Relaxed structures: In2B2N3As

Hydrostatic pressure was applied to In2B2N3As. The atoms and the lattice relaxed at each pressure.

In2B2N3As (Cm), at 2.5 GPa, relaxed in PBE (Quantum ESPRESSO):
{"group": "Cm", "cell": {"a": 12.089, "b": 3.332, "c": 5.57, "beta": 115.04}, "sites": [["As", "2a", 0.0468, 0, 0.3666], ["B", "2a", 0.4789, 0, 0.1082], ["B", "2a", 0.4853, 0.5, 0.6747], ["In", "2a", 0.2398, 0.5, 0.0806], ["In", "2a", 0.2729, 0, 0.6012], ["N", "2a", 0.0333, 0.5, 0.8864], ["N", "2a", 0.3385, 0, 0.0135], ["N", "2a", 0.3544, 0.5, 0.5188]]}

In2B2N3As (Cm), at 5 GPa, relaxed in PBE (Quantum ESPRESSO):
{"group": "Cm", "cell": {"a": 12.052, "b": 3.3, "c": 5.536, "beta": 115.03}, "sites": [["As", "2a", 0.0467, 0, 0.3669], ["B", "2a", 0.4788, 0, 0.1082], ["B", "2a", 0.4862, 0.5, 0.6772], ["In", "2a", 0.2392, 0.5, 0.0805], ["In", "2a", 0.2723, 0, 0.6003], ["N", "2a", 0.0333, 0.5, 0.885], ["N", "2a", 0.3385, 0, 0.0135], ["N", "2a", 0.3551, 0.5, 0.5185]]}

In2B2N3As (Cm), at 7.5 GPa, relaxed in PBE (Quantum ESPRESSO):
{"group": "Cm", "cell": {"a": 12.015, "b": 3.273, "c": 5.503, "beta": 115.03}, "sites": [["As", "2a", 0.0466, 0, 0.3673], ["B", "2a", 0.4787, 0, 0.1085], ["B", "2a", 0.4869, 0.5, 0.6793], ["In", "2a", 0.2386, 0.5, 0.0801], ["In", "2a", 0.2719, 0, 0.5994], ["N", "2a", 0.0332, 0.5, 0.8839], ["N", "2a", 0.3384, 0, 0.0135], ["N", "2a", 0.3556, 0.5, 0.518]]}

In2B2N3As (Cm), at 10 GPa, relaxed in PBE (Quantum ESPRESSO):
{"group": "Cm", "cell": {"a": 11.973, "b": 3.248, "c": 5.472, "beta": 114.96}, "sites": [["As", "2a", 0.0467, 0, 0.3673], ["B", "2a", 0.4786, 0, 0.1084], ["B", "2a", 0.4876, 0.5, 0.6808], ["In", "2a", 0.2379, 0.5, 0.0803], ["In", "2a", 0.2716, 0, 0.599], ["N", "2a", 0.0332, 0.5, 0.8828], ["N", "2a", 0.3383, 0, 0.0139], ["N", "2a", 0.3561, 0.5, 0.5176]]}
